Relaxed structures: CaCrF5

In CaCrF5, one F atom in 20 (site 2 of 3) was replaced by O or Br. All runs used one cell of 28 atoms, in which the atoms and the lattice relaxed.

CaCrF5 (C2/c), spin-polarized, relaxed in r2SCAN:
{"group": "C2/c", "cell": {"a": 8.961, "b": 6.455, "c": 7.526, "beta": 114.91}, "sites": [["Ca", "4e", 0, 0.4553, 0.25], ["Cr", "4a", 0, 0, 0], ["F", "4e", 0, 0.0754, 0.25], ["F", "8f", 0.0126, 0.293, 0.9712], ["F", "8f", 0.2297, 0.0222, 0.6186]]}

O substituting for F (site 2 of 3) in CaCrF5 (C2/c), 1 in 20, spin-polarized, relaxed in r2SCAN:
28
Lattice="-0.0083 -6.4319 0.0035 -1.2616 -3.2139 -6.836 8.9561 0.0115 0.0609" pbc="T T T"
F 2.986 -8.314 -6.613
F 7.514 -5.07 -6.581
F 4.89 -6.59 -6.001
F 0.367 -3.421 -6.023
Ca 6.901 -6.679 -5.098
F 2.423 -5.936 -5.097
Ca 2.409 -3.491 -5.097
F 6.898 -2.715 -5.066
F -0.064 -6.561 -4.221
F 4.409 -3.351 -4.208
F 1.816 -1.868 -3.593
F 6.292 -5.093 -3.547
Cr 1.607 -6.408 -3.395
Cr 6.081 -3.201 -3.373
F 5.865 -7.745 -3.179
F 1.404 -4.517 -3.222
F 3.283 -6.265 -2.566
F 7.748 -3.062 -2.539
F 0.796 -6.875 -1.697
Ca 5.281 -6.141 -1.668
F 5.264 -3.693 -1.675
Ca 0.787 -2.911 -1.678
F 2.791 -3.055 -0.776
F 7.291 -6.43 -0.705
O 0.186 -4.665 -0.23
F 4.681 -1.319 -0.161
Cr 0.011 -6.306 -0.016
Cr 4.47 -3.209 0.031

O substituting for F (site 2 of 3) in CaCrF5 (C2/c), 1 in 20, spin-polarized, relaxed in PBEsol:
28
Lattice="-0.008 -6.4197 0.0033 -1.2583 -3.2079 -6.8174 8.9239 0.011 0.0626" pbc="T T T"
F 2.985 -8.3 -6.593
F 7.493 -5.066 -6.563
F 4.873 -6.566 -5.984
F 0.366 -3.404 -6.009
Ca 6.878 -6.664 -5.089
F 2.411 -5.917 -5.086
Ca 2.401 -3.481 -5.079
F 6.868 -2.696 -5.049
F -0.068 -6.537 -4.207
F 4.389 -3.332 -4.188
F 1.795 -1.866 -3.583
F 6.257 -5.085 -3.54
Cr 1.6 -6.396 -3.387
Cr 6.059 -3.196 -3.361
F 5.856 -7.731 -3.164
F 1.409 -4.508 -3.211
F 3.274 -6.265 -2.564
F 7.723 -3.071 -2.534
F 0.794 -6.866 -1.693
Ca 5.26 -6.134 -1.665
F 5.249 -3.698 -1.668
Ca 0.781 -2.912 -1.667
F 2.781 -3.063 -0.773
F 7.264 -6.423 -0.701
O 0.179 -4.65 -0.23
F 4.656 -1.317 -0.16
Cr 0.011 -6.291 -0.017
Cr 4.455 -3.204 0.032

O substituting for F (site 2 of 3) in CaCrF5 (C2/c), 1 in 20, spin-polarized, relaxed in HSE06:
28
Lattice="-0.0063 -6.4691 0.0034 -1.2574 -3.2322 -6.8643 8.9721 0.0087 0.0541" pbc="T T T"
F 3.028 -8.355 -6.646
F 7.554 -5.1 -6.627
F 0.374 -3.421 -6.055
F 4.905 -6.6 -6.036
Ca 6.918 -6.697 -5.124
F 2.43 -5.994 -5.122
Ca 2.418 -3.495 -5.119
F 6.912 -2.756 -5.096
F -0.059 -6.584 -4.233
F 4.42 -3.352 -4.216
F 6.286 -5.114 -3.563
F 1.8 -1.87 -3.603
Cr 1.614 -6.446 -3.412
Cr 6.096 -3.221 -3.392
F 5.903 -7.8 -3.202
F 1.431 -4.554 -3.242
F 3.293 -6.321 -2.591
F 7.767 -3.099 -2.566
F 0.802 -6.889 -1.704
Ca 5.293 -6.197 -1.68
F 5.281 -3.695 -1.684
Ca 0.791 -2.944 -1.687
F 2.798 -3.104 -0.775
F 7.308 -6.476 -0.712
O 0.169 -4.71 -0.219
F 4.664 -1.338 -0.162
Cr 0.011 -6.342 -0.015
Cr 4.48 -3.23 0.028

Br substituting for F (site 2 of 3) in CaCrF5 (C2/c), 1 in 20, spin-polarized, relaxed in r2SCAN:
28
Lattice="-0.0122 -6.5897 -0.0046 -1.192 -3.3017 -6.8236 8.8934 0.0162 -0.0209" pbc="T T T"
F 2.979 -8.455 -6.752
Cr 7.679 -3.527 -6.812
Br -0.077 -8.015 -6.604
F 4.775 -6.818 -5.828
F 0.266 -4.211 -5.833
F 2.268 -6.07 -5.207
Ca 2.347 -3.542 -5.2
F 6.658 -3.006 -5.232
Ca 6.795 -6.737 -5.031
F 4.251 -3.314 -4.09
F -0.193 -6.485 -3.916
F 1.668 -8.413 -3.791
F 6.062 -5.179 -3.6
Cr 1.608 -6.519 -3.423
Cr 6.009 -3.273 -3.431
F 5.952 -7.951 -3.213
F 1.575 -4.613 -3.203
F 7.785 -3.241 -2.83
F 3.348 -6.529 -2.732
Ca 0.848 -2.879 -1.908
F 0.946 -7.153 -1.65
Ca 5.281 -6.285 -1.69
F 5.428 -3.689 -1.622
F 2.953 -2.85 -1.109
F 7.38 -6.198 -0.975
F 8.287 -2.043 -0.091
F 4.777 -1.318 -0.098
Cr 4.434 -3.225 -0.027

Br substituting for F (site 2 of 3) in CaCrF5 (C2/c), 1 in 20, spin-polarized, relaxed in PBEsol:
28
Lattice="-0.0062 -6.5772 0.003 -1.1944 -3.2864 -6.804 8.8686 0.0081 -0.0095" pbc="T T T"
Cr 7.659 -3.507 -6.776
F 2.967 -8.438 -6.718
Br -0.093 -7.988 -6.601
F 4.763 -6.794 -5.814
F 0.283 -4.151 -5.817
F 2.26 -6.045 -5.184
Ca 2.351 -3.533 -5.174
F 6.655 -2.968 -5.194
Ca 6.773 -6.738 -5.006
F 4.25 -3.315 -4.083
F -0.186 -6.481 -3.922
F 1.677 -1.818 -3.772
F 6.057 -5.174 -3.579
Cr 1.603 -6.504 -3.408
Cr 5.995 -3.271 -3.408
F 5.932 -7.941 -3.186
F 1.563 -4.602 -3.191
F 7.755 -3.236 -2.783
F 3.338 -6.507 -2.714
Ca 0.84 -2.866 -1.899
Ca 5.265 -6.279 -1.674
F 0.941 -7.139 -1.641
F 5.4 -3.703 -1.612
F 2.932 -2.866 -1.088
F 7.348 -6.218 -0.935
F 8.296 -2.049 -0.055
F 4.747 -1.323 -0.101
Cr 4.418 -3.228 -0.019
